Relaxed structures: Ca2CuAgCoO2S2

In Ca2CuAgCoO2S2, every Co atom was replaced by Mn or Ni. Each began in the structure of Ca2CuAgCoO2S2, and the atoms and the lattice relaxed within its symmetry.

Ca2CuAgMnO2S2 (I-4m2), spin-polarized, unstable to distortion according to a learned potential, relaxed in r2SCAN (VASP):
{"group": "I-4m2", "cell": {"a": 3.958, "c": 17.907}, "sites": [["Ag", "2d", 0, 0.5, 0.75], ["Ca", "4e", 0, 0, 0.4125], ["Cu", "2c", 0, 0.5, 0.25], ["Mn", "2a", 0, 0, 0], ["O", "4f", 0, 0.5, 0.5001], ["S", "4e", 0, 0, 0.1548]]}

Ca2CuAgNiO2S2 (I-4m2), spin-polarized, unstable to distortion according to a learned potential, relaxed in r2SCAN (VASP) (doubtful):
{"group": "I-4m2", "cell": {"a": 3.881, "c": 17.921}, "sites": [["Ag", "2d", 0, 0.5, 0.75], ["Ca", "4e", 0, 0, 0.4161], ["Cu", "2c", 0, 0.5, 0.25], ["Ni", "2a", 0, 0, 0], ["O", "4f", 0, 0.5, 0.5], ["S", "4e", 0, 0, 0.1563]]}
